Relaxed structures: La2NiO4

The amount of Ba in La2NiO4 was varied, by putting it in place of one La atom in cells of 28 and 14 atoms. In each cell the atoms and the lattice relaxed.

Ba substituting for La in La2NiO4 (Cmce), 12.5% Ba, spin-polarized, relaxed in r2SCAN:
28
Lattice="2.7161 -6.3674 0.0019 5.4332 -0.0013 5.4871 -5.4352 -0.0029 5.4891" pbc="T T T"
Ni 0.003 -0.013 0.007
O 1.415 -6.32 1.454
O 2.695 -2.281 2.551
La -0.005 -1.763 2.707
Ni -0.002 -6.343 2.763
La 2.704 -4.631 2.806
O -0.013 -4.151 2.953
O 1.318 -0.152 4.075
O 4.106 -0.161 4.078
O -1.376 -0.108 4.135
O -2.591 -4.098 5.271
O 2.588 -4.098 5.306
La -0.007 -4.582 5.488
Ba 5.433 -4.567 5.489
La -2.715 -1.74 5.539
La 2.706 -1.722 5.54
Ni -0.004 -0.002 5.49
O -0.007 -2.206 5.636
O 5.446 -2.078 5.676
O 1.354 -6.318 6.865
O -1.353 -6.248 6.866
O 1.307 -0.011 6.923
O 2.737 -2.273 8.057
Ni -0.003 -6.322 8.238
O 0.025 -4.14 8.203
La -0.002 -1.764 8.177
La 2.72 -4.631 8.299
O 1.366 -0.114 9.612

Ba substituting for La in La2NiO4 (Cmce), 12.5% Ba, spin-polarized, relaxed in PBEsol (doubtful):
28
Lattice="2.6784 -6.3521 0.003 5.3541 -0.0039 5.3696 -5.3544 -0.0015 5.3699" pbc="T T T"
Ni 0.004 -0.007 0.003
O -1.294 -0.025 1.407
O 2.674 -2.273 2.587
Ni 0.002 -6.335 2.698
La 2.672 -4.626 2.72
La -0.001 -1.754 2.681
O 0.001 -4.119 2.838
O -1.345 -0.05 4.039
O 1.3 -0.106 3.989
O -4.001 -0.04 4.031
O -2.56 -4.117 5.279
O 2.551 -4.059 5.277
La 0.004 -4.581 5.374
Ba 5.35 -4.556 5.378
O -0.022 -2.205 5.427
O 5.37 -2.056 5.427
La -2.665 -1.74 5.392
La 2.666 -1.709 5.393
Ni -0.003 -0.02 5.373
O -1.329 -6.316 6.723
O 1.34 -6.341 6.714
O 1.29 -0.054 6.766
O 0.01 -4.122 7.966
O 2.685 -2.275 8.006
La -0.001 -1.76 8.032
Ni 0.002 -6.322 8.056
La 2.682 -4.632 8.095
O -1.305 -0.096 9.349

Ba substituting for La in La2NiO4 (Cmce), 25% Ba, spin-polarized, relaxed in r2SCAN:
14
Lattice="5.4128 0 0 0 -0.0008 5.4881 -2.7064 -6.425 0.0009" pbc="T T T"
Ni 2.706 -6.394 0.004
Ba 0 -4.567 0.022
O 0 -2.011 0.121
La 2.706 -1.744 0.061
O 1.341 -0.007 1.463
O 4.072 -0.007 1.463
O 2.706 -2.343 2.55
La 0 -1.791 2.709
Ni 0 -6.353 2.764
La 2.706 -4.67 2.815
O 0 -4.193 2.8
O 1.363 -0.151 4.068
O 4.05 -0.151 4.068
O 2.706 -4.173 5.284

Ba substituting for La in La2NiO4 (Cmce), 25% Ba, spin-polarized, relaxed in PBEsol (doubtful):
14
Lattice="5.4036 0 0 0 -0.0029 5.4204 -2.7018 -6.2878 0.0033" pbc="T T T"
Ni 2.702 -6.28 0.005
Ba 0 -4.484 0.015
La 2.702 -1.69 0.037
O 0 -1.964 0.053
O 1.309 -0.041 1.404
O 4.095 -0.041 1.404
O 2.702 -2.241 2.614
Ni 0 -6.225 2.718
O 0 -4.117 2.738
La 0 -1.752 2.701
La 2.702 -4.589 2.76
O 1.326 -0.109 4.039
O 4.078 -0.109 4.039
O 2.702 -4.101 5.306
